Monoclinic Mn3Fe2Pt3Ni4 from first principles

This crystal was built from Fe5Pt3Ni4 (Pm; itself made from Fe3Pt by substitution) by replacing 60% of the Fe by Mn in an ordered pattern.

Our DFT code relaxed the cell in PBEsol, with our DFT code's soft PAW datasets, plane waves to 420 eV, Gaussian smearing of 0.1 eV. A copy was also relaxed with the machine-learned potential PET-OMat-S.

Computing times, on virtual CPUs of a shared Intel Xeon (Granite Rapids) server
Method | k-points | One run
PBEsol (our DFT code) | 7×9×4 | 1.8 min on 16 CPUs
r2SCAN (VASP) | 7×9×4 | not given
PET-OMat-S | n/a | under 1 s on 1 CPU
One run is the wall time to compute the 12-atom cell from scratch, at fixed geometry with those k-points, plus any analysis of its bands, orbitals and charges, which differs between methods.

The formation energy's elemental references include antiferromagnetic fcc Mn. Bulk Mn3Fe2Pt3Ni4 was computed with parallel spins. At its relaxed geometry under PBEsol, one antiparallel start ends about 45 meV per magnetic atom lower, so the moment, gap and stability given are not the ground state's.

Property | Method and value
Formation energy (eV/atom) | PBEsol gives −0.081, PET-OMat-S gives −0.150
Spin moment per atom (μB) | PBEsol gives 1.31
Volume per atom (Å³) | PBEsol gives 12.15, PET-OMat-S gives 12.01
Bulk modulus (GPa) | PET-OMat-S gives 136

It has no band gap in PBEsol, and the states at the Fermi level are mainly Mn d and Ni d. r2SCAN in the program VASP disagrees on the spin moment per atom, giving 1.70 μB.

At 0 K, PET-OMat-S finds no imaginary vibration in a supercell of 48 atoms.

data_Mn3Fe2Pt3Ni4
_symmetry_space_group_name_H-M 'Pm'
_symmetry_Int_Tables_number 6
_cell_length_a 5.163
_cell_length_b 3.632
_cell_length_c 8.16
_cell_angle_alpha 90
_cell_angle_beta 107.73
_cell_angle_gamma 90
loop_
_atom_site_label
_atom_site_fract_x
_atom_site_fract_y
_atom_site_fract_z
Mn1 0.5001 0 0.9998
Fe1 0.3228 0.5 0.1693
Mn2 0.1586 0 0.3234
Fe2 0.0046 0.5 0.5002
Mn3 0.5156 0.5 0.5113
Ni1 0.1678 0.5 0.8344
Ni2 0.829 0.5 0.1665
Ni3 0.8398 0 0.6661
Ni4 0.666 0.5 0.8347
Pt1 0.9968 0 0.9954
Pt2 0.6642 0 0.3347
Pt3 0.3347 0 0.6641